Relaxed structures: H3PS4

In H3PS4, every S atom was replaced by O or Se. Each began in the structure of H3PS4, and the atoms and the lattice relaxed within its symmetry.

H3PS4 (Cm), unstable to distortion according to a learned potential, relaxed in rev-vdW-DF2 (VASP):
{"group": "Cm", "cell": {"a": 6.733, "b": 10.192, "c": 5.2, "beta": 118.18}, "sites": [["H", "2a", 0.0676, 0.5, 0.7212], ["H", "4b", 0.1059, 0.1203, 0.4855], ["P", "2a", 0.0016, 0, 0.9976], ["S", "2a", 0.2047, 0.5, 0.5949], ["S", "2a", 0.2649, 0, 0.9237], ["S", "4b", 0.471, 0.3317, 0.2077]]}

H3PS4 (Cm), unstable to distortion according to a learned potential, relaxed in HSE06+D3 (VASP):
{"group": "Cm", "cell": {"a": 6.961, "b": 10.554, "c": 5.297, "beta": 118.56}, "sites": [["H", "2a", 0.0824, 0.5, 0.7283], ["H", "4b", 0.1039, 0.1186, 0.4721], ["P", "2a", 0.0001, 0, 0], ["S", "2a", 0.2148, 0.5, 0.609], ["S", "2a", 0.2541, 0, 0.9369], ["S", "4b", 0.4668, 0.3397, 0.2027]]}

H3PO4 (Cm), relaxed in r2SCAN+D3(BJ) (VASP):
{"group": "Cm", "cell": {"a": 5.689, "b": 6.225, "c": 4.495, "beta": 118.87}, "sites": [["H", "2a", 0.0893, 0.5, 0.9121], ["H", "4b", 0.079, 0.1835, 0.4169], ["O", "2a", 0.0922, 0, 0.7224], ["O", "2a", 0.1779, 0.5, 0.7726], ["O", "4b", 0.0907, 0.2026, 0.2057], ["P", "2a", 0.4939, 0.5, 0.9719]]}

H3PO4 (Cm), relaxed in rev-vdW-DF2 (VASP):
{"group": "Cm", "cell": {"a": 5.909, "b": 6.205, "c": 4.518, "beta": 117.82}, "sites": [["H", "2a", 0.1059, 0.5, 0.9273], ["H", "4b", 0.077, 0.1843, 0.4163], ["O", "2a", 0.0839, 0, 0.7139], ["O", "2a", 0.1868, 0.5, 0.779], ["O", "4b", 0.0854, 0.2056, 0.2011], ["P", "2a", 0.4912, 0.5, 0.9689]]}

H3PSe4 (Cm), unstable to distortion according to a learned potential, relaxed in rev-vdW-DF2 (VASP):
{"group": "Cm", "cell": {"a": 6.949, "b": 10.736, "c": 5.553, "beta": 120.67}, "sites": [["H", "2a", 0.0357, 0.5, 0.6745], ["H", "4b", 0.1122, 0.1168, 0.5081], ["P", "2a", 0.003, 0, 0.0031], ["Se", "2a", 0.1918, 0.5, 0.5624], ["Se", "2a", 0.2871, 0, 0.9372], ["Se", "4b", 0.4753, 0.3266, 0.2154]]}

H3PSe4 (Cm), unstable to distortion according to a learned potential, relaxed in HSE06+D3 (VASP):
{"group": "Cm", "cell": {"a": 7.271, "b": 11.08, "c": 5.622, "beta": 121.01}, "sites": [["H", "2a", 0.0611, 0.5, 0.6932], ["H", "4b", 0.1076, 0.1151, 0.4919], ["P", "2a", 0.0018, 0, 0.0027], ["Se", "2a", 0.2042, 0.5, 0.5802], ["Se", "2a", 0.2714, 0, 0.95], ["Se", "4b", 0.4695, 0.335, 0.207]]}
